Relaxed structures: CuCl2

The crystal structure of CuCl2 was changed from P21/c to I4/mmm, fluorite or P4/mmm. The composition was held, and the atoms and the lattice relaxed within each structure's symmetry.

CuCl2 (P21/c), relaxed in PBE+D3(BJ) (VASP) (doubtful):
{"group": "P2_1/c", "cell": {"a": 3.736, "b": 5.601, "c": 6.319, "beta": 119.61}, "sites": [["Cl", "4e", 0.2402, 0.6867, 0.7199], ["Cu", "2b", 0.5, 0, 0]]}

CuCl2 (P4/mmm), unstable to distortion according to a learned potential, relaxed in LDA (SIESTA):
{"group": "P4/mmm", "cell": {"a": 4.451, "c": 3.413}, "sites": [["Cl", "2f", 0, 0.5, 0], ["Cu", "1a", 0, 0, 0]]}
